Relaxed structures: Al4Sb3As

Hydrostatic pressure was applied to Al4Sb3As. The atoms and the lattice relaxed at each pressure.

Al4Sb3As (R-3m), relaxed in vdW-DF3-opt2 (Quantum ESPRESSO):
{"group": "R-3m", "cell": {"a": 3.903, "c": 40.647}, "sites": [["Al", "6c", 0, 0, 0.1229], ["Al", "6c", 0, 0, 0.3688], ["As", "3a", 0, 0, 0], ["Sb", "3b", 0, 0, 0.5], ["Sb", "6c", 0, 0, 0.2525]]}

Al4Sb3As (R-3m), relaxed in AM05 (VASP):
{"group": "R-3m", "cell": {"a": 3.85, "c": 40.573}, "sites": [["Al", "6c", 0, 0, 0.1229], ["Al", "6c", 0, 0, 0.3685], ["As", "3a", 0, 0, 0], ["Sb", "3b", 0, 0, 0.5], ["Sb", "6c", 0, 0, 0.2528]]}

Al4Sb3As (R-3m), relaxed in r2SCAN+SOC (our DFT code):
{"group": "R-3m", "cell": {"a": 3.914, "c": 40.033}, "sites": [["Al", "6c", 0, 0, 0.123], ["Al", "6c", 0, 0, 0.369], ["As", "3a", 0, 0, 0], ["Sb", "3b", 0, 0, 0.5], ["Sb", "6c", 0, 0, 0.2524]]}

Al4Sb3As (R-3m), relaxed in HSEsol (our DFT code):
{"group": "R-3m", "cell": {"a": 3.871, "c": 39.633}, "sites": [["Al", "6c", 0, 0, 0.1231], ["Al", "6c", 0, 0, 0.3692], ["As", "3a", 0, 0, 0], ["Sb", "3b", 0, 0, 0.5], ["Sb", "6c", 0, 0, 0.2524]]}

Al4Sb3As (R-3m), at 1.5 GPa, relaxed in r2SCAN (our DFT code):
{"group": "R-3m", "cell": {"a": 3.878, "c": 39.948}, "sites": [["Al", "6c", 0, 0, 0.123], ["Al", "6c", 0, 0, 0.369], ["As", "3a", 0, 0, 0], ["Sb", "3b", 0, 0, 0.5], ["Sb", "6c", 0, 0, 0.2525]]}

Al4Sb3As (R-3m), at 1.5 GPa, relaxed in PBEsol (our DFT code):
{"group": "R-3m", "cell": {"a": 3.832, "c": 40.228}, "sites": [["Al", "6c", 0, 0, 0.123], ["Al", "6c", 0, 0, 0.3686], ["As", "3a", 0, 0, 0], ["Sb", "3b", 0, 0, 0.5], ["Sb", "6c", 0, 0, 0.2528]]}

Al4Sb3As (R-3m), at 1.5 GPa, relaxed in AM05 (VASP):
{"group": "R-3m", "cell": {"a": 3.823, "c": 40.354}, "sites": [["Al", "6c", 0, 0, 0.123], ["Al", "6c", 0, 0, 0.3685], ["As", "3a", 0, 0, 0], ["Sb", "3b", 0, 0, 0.5], ["Sb", "6c", 0, 0, 0.2529]]}

Al4Sb3As (R-3m), at 1.5 GPa, relaxed in r2SCAN+SOC (our DFT code):
{"group": "R-3m", "cell": {"a": 3.887, "c": 39.78}, "sites": [["Al", "6c", 0, 0, 0.1231], ["Al", "6c", 0, 0, 0.369], ["As", "3a", 0, 0, 0], ["Sb", "3b", 0, 0, 0.5], ["Sb", "6c", 0, 0, 0.2525]]}

Al4Sb3As (R-3m), at 1.5 GPa, relaxed in HSE06 (our DFT code):
{"group": "R-3m", "cell": {"a": 3.87, "c": 39.675}, "sites": [["Al", "6c", 0, 0, 0.1231], ["Al", "6c", 0, 0, 0.3692], ["As", "3a", 0, 0, 0], ["Sb", "3b", 0, 0, 0.5], ["Sb", "6c", 0, 0, 0.2525]]}

Al4Sb3As (R-3m), at 3 GPa, relaxed in r2SCAN (our DFT code):
{"group": "R-3m", "cell": {"a": 3.853, "c": 39.715}, "sites": [["Al", "6c", 0, 0, 0.123], ["Al", "6c", 0, 0, 0.369], ["As", "3a", 0, 0, 0], ["Sb", "3b", 0, 0, 0.5], ["Sb", "6c", 0, 0, 0.2525]]}

Al4Sb3As (R-3m), at 3 GPa, relaxed in PBEsol (our DFT code):
{"group": "R-3m", "cell": {"a": 3.806, "c": 40.026}, "sites": [["Al", "6c", 0, 0, 0.123], ["Al", "6c", 0, 0, 0.3687], ["As", "3a", 0, 0, 0], ["Sb", "3b", 0, 0, 0.5], ["Sb", "6c", 0, 0, 0.2528]]}

Al4Sb3As (R-3m), at 3 GPa, relaxed in AM05 (VASP):
{"group": "R-3m", "cell": {"a": 3.797, "c": 40.164}, "sites": [["Al", "6c", 0, 0, 0.123], ["Al", "6c", 0, 0, 0.3686], ["As", "3a", 0, 0, 0], ["Sb", "3b", 0, 0, 0.5], ["Sb", "6c", 0, 0, 0.2529]]}

Al4Sb3As (R-3m), at 3 GPa, relaxed in r2SCAN+SOC (our DFT code):
{"group": "R-3m", "cell": {"a": 3.862, "c": 39.553}, "sites": [["Al", "6c", 0, 0, 0.1231], ["Al", "6c", 0, 0, 0.3691], ["As", "3a", 0, 0, 0], ["Sb", "3b", 0, 0, 0.5], ["Sb", "6c", 0, 0, 0.2525]]}

Al4Sb3As (R-3m), at 3 GPa, relaxed in HSE06 (our DFT code):
{"group": "R-3m", "cell": {"a": 3.846, "c": 39.454}, "sites": [["Al", "6c", 0, 0, 0.1232], ["Al", "6c", 0, 0, 0.3692], ["As", "3a", 0, 0, 0], ["Sb", "3b", 0, 0, 0.5], ["Sb", "6c", 0, 0, 0.2525]]}

Al4Sb3As (R-3m), at 4.5 GPa, relaxed in r2SCAN (our DFT code):
{"group": "R-3m", "cell": {"a": 3.83, "c": 39.501}, "sites": [["Al", "6c", 0, 0, 0.1231], ["Al", "6c", 0, 0, 0.369], ["As", "3a", 0, 0, 0], ["Sb", "3b", 0, 0, 0.5], ["Sb", "6c", 0, 0, 0.2526]]}

Al4Sb3As (R-3m), at 4.5 GPa, relaxed in PBEsol (our DFT code):
{"group": "R-3m", "cell": {"a": 3.782, "c": 39.844}, "sites": [["Al", "6c", 0, 0, 0.123], ["Al", "6c", 0, 0, 0.3687], ["As", "3a", 0, 0, 0], ["Sb", "3b", 0, 0, 0.5], ["Sb", "6c", 0, 0, 0.2529]]}

Al4Sb3As (R-3m), at 4.5 GPa, relaxed in AM05 (VASP):
{"group": "R-3m", "cell": {"a": 3.772, "c": 39.999}, "sites": [["Al", "6c", 0, 0, 0.123], ["Al", "6c", 0, 0, 0.3686], ["As", "3a", 0, 0, 0], ["Sb", "3b", 0, 0, 0.5], ["Sb", "6c", 0, 0, 0.2529]]}

Al4Sb3As (R-3m), at 4.5 GPa, relaxed in r2SCAN+SOC (our DFT code):
{"group": "R-3m", "cell": {"a": 3.838, "c": 39.348}, "sites": [["Al", "6c", 0, 0, 0.1231], ["Al", "6c", 0, 0, 0.3691], ["As", "3a", 0, 0, 0], ["Sb", "3b", 0, 0, 0.5], ["Sb", "6c", 0, 0, 0.2525]]}

Al4Sb3As (R-3m), at 4.5 GPa, relaxed in HSE06 (our DFT code):
{"group": "R-3m", "cell": {"a": 3.826, "c": 39.227}, "sites": [["Al", "6c", 0, 0, 0.1232], ["Al", "6c", 0, 0, 0.3692], ["As", "3a", 0, 0, 0], ["Sb", "3b", 0, 0, 0.5], ["Sb", "6c", 0, 0, 0.2525]]}

Al4Sb3As (R-3m), at 6 GPa, relaxed in r2SCAN (our DFT code):
{"group": "R-3m", "cell": {"a": 3.808, "c": 39.319}, "sites": [["Al", "6c", 0, 0, 0.1231], ["Al", "6c", 0, 0, 0.3691], ["As", "3a", 0, 0, 0], ["Sb", "3b", 0, 0, 0.5], ["Sb", "6c", 0, 0, 0.2526]]}

Al4Sb3As (R-3m), at 6 GPa, relaxed in PBEsol (our DFT code):
{"group": "R-3m", "cell": {"a": 3.759, "c": 39.688}, "sites": [["Al", "6c", 0, 0, 0.123], ["Al", "6c", 0, 0, 0.3687], ["As", "3a", 0, 0, 0], ["Sb", "3b", 0, 0, 0.5], ["Sb", "6c", 0, 0, 0.2529]]}

Al4Sb3As (R-3m), at 6 GPa, relaxed in vdW-DF3-opt2 (Quantum ESPRESSO):
{"group": "R-3m", "cell": {"a": 3.799, "c": 39.717}, "sites": [["Al", "6c", 0, 0, 0.123], ["Al", "6c", 0, 0, 0.3689], ["As", "3a", 0, 0, 0], ["Sb", "3b", 0, 0, 0.5], ["Sb", "6c", 0, 0, 0.2527]]}

Al4Sb3As (R-3m), at 6 GPa, relaxed in AM05 (VASP):
{"group": "R-3m", "cell": {"a": 3.749, "c": 39.86}, "sites": [["Al", "6c", 0, 0, 0.1231], ["Al", "6c", 0, 0, 0.3686], ["As", "3a", 0, 0, 0], ["Sb", "3b", 0, 0, 0.5], ["Sb", "6c", 0, 0, 0.253]]}

Al4Sb3As (R-3m), at 6 GPa, relaxed in r2SCAN+SOC (our DFT code):
{"group": "R-3m", "cell": {"a": 3.816, "c": 39.161}, "sites": [["Al", "6c", 0, 0, 0.1231], ["Al", "6c", 0, 0, 0.3691], ["As", "3a", 0, 0, 0], ["Sb", "3b", 0, 0, 0.5], ["Sb", "6c", 0, 0, 0.2526]]}

Al4Sb3As (R-3m), at 6 GPa, relaxed in HSE06 (our DFT code):
{"group": "R-3m", "cell": {"a": 3.804, "c": 39.058}, "sites": [["Al", "6c", 0, 0, 0.1232], ["Al", "6c", 0, 0, 0.3693], ["As", "3a", 0, 0, 0], ["Sb", "3b", 0, 0, 0.5], ["Sb", "6c", 0, 0, 0.2526]]}

Al4Sb3As (R-3m), at 6 GPa, relaxed in HSEsol (our DFT code):
{"group": "R-3m", "cell": {"a": 3.784, "c": 38.828}, "sites": [["Al", "6c", 0, 0, 0.1232], ["Al", "6c", 0, 0, 0.3693], ["As", "3a", 0, 0, 0], ["Sb", "3b", 0, 0, 0.5], ["Sb", "6c", 0, 0, 0.2526]]}

Al4Sb3As (R-3m), at 6 GPa, relaxed in LDA (CP2K):
{"group": "R-3m", "cell": {"a": 3.752, "c": 39.208}, "sites": [["Al", "6c", 0, 0, 0.123], ["Al", "6c", 0, 0, 0.3689], ["As", "3a", 0, 0, 0], ["Sb", "3b", 0, 0, 0.5], ["Sb", "6c", 0, 0, 0.2528]]}
